Tetragonal Co2NiGe from first principles

This crystal was derived from Co2NiGa (P4/mmm) by replacing Ga by Ge.

Our DFT code relaxed the cell in r2SCAN, with our DFT code's soft PAW datasets, plane waves to 500 eV, Gaussian smearing of 0.1 eV. That geometry also served for PBEsol+SOC (VASP). A copy was also relaxed with the hybrid HSE06 (our DFT code) and PBEsol (our DFT code).

Computing times, on virtual CPUs of a shared AMD EPYC server
Method | k-points | One run
r2SCAN (our DFT code) | 11×11×10 | 57 s on 1 CPU
PBEsol (our DFT code) | 11×11×10 | 40 s on 1 CPU
PBEsol+SOC (VASP) | 11×11×10 | not given
r2SCAN (our DFT code, second run) | 11×11×10 | 44 s on 1 CPU
HSEsol (our DFT code) | 9×9×8 | 85 s on 6 CPUs
HSE06 (our DFT code) | 9×9×8 | 61 s on 6 CPUs
PBEsol+DMFT (w2dynamics) | 18×18×18 | not given
One run is the wall time to compute the 4-atom cell from scratch, at fixed geometry with those k-points, plus any analysis of its bands, orbitals and charges, which differs between methods. DMFT's k-points and times are for primitive cells, which can have fewer atoms, and one run covers its bands and all the iterations of its loop.

r2SCAN tends to overstate a metal's moments. HSE06 tends to make a metal's bands too wide and its moments too large, so a GGA is often nearer to measurement. The density of states is a broadened average over interpolated bands, and can be 20% or more from the value at the Fermi level itself. Bulk Co2NiGe was computed with parallel spins. At its relaxed geometry under PBEsol, the lower of two antiparallel starts ends within 15 meV per magnetic atom, so the true order is left open. That test may not hold for r2SCAN, which finds much larger moments.

Property | r2SCAN | HSE06 | PBEsol | PBEsol+SOC
Formation energy (eV/atom) | −0.037 | n/a | −0.163 | n/a
Spin moment per atom (μB) | 0.74 | 1.09 | 0.48 | 0.52
Volume per atom (Å³) | 11.32 | n/a | 10.88 | n/a
Bulk modulus (GPa) | n/a | n/a | 220 | n/a
Density of states at E_F (states/eV per atom) | 0.95 | 0.29 | 1.38 | 1.36
Shear modulus (GPa) | n/a | n/a | 96 | n/a

It has no band gap in r2SCAN, and the states at the Fermi level are mainly Co d. It has none in HSEsol or HSE06 either. LDA in the program VASP disagrees on the spin moment per atom, giving 0.00 μB. Dynamical mean-field theory (PBEsol+DMFT in w2dynamics; U = 7.3 eV and J = 0.88 eV on Co d; U = 8.5 eV and J = 0.93 eV on Ni d) describes the paramagnet at 600 K. Such results depend on U and J. The paramagnet is a Fermi liquid. It has a mass enhancement of 2.2 and unscreened d moments of up to 0.8 μB.

At 0 K, r2SCAN finds no imaginary vibration at the zone centre, though HSE06 finds almost no stiffness against one strain.

The crystal is tetragonal (P4/mmm). Its primitive cell in POSCAR format:
Co2NiGe
1.0
3.4657 0 0
0 3.4657 0
0 0 3.7709
Co Ni Ge
2 1 1
Direct
0 0.5 0.5
0.5 0 0.5
0.5 0.5 0
0 0 0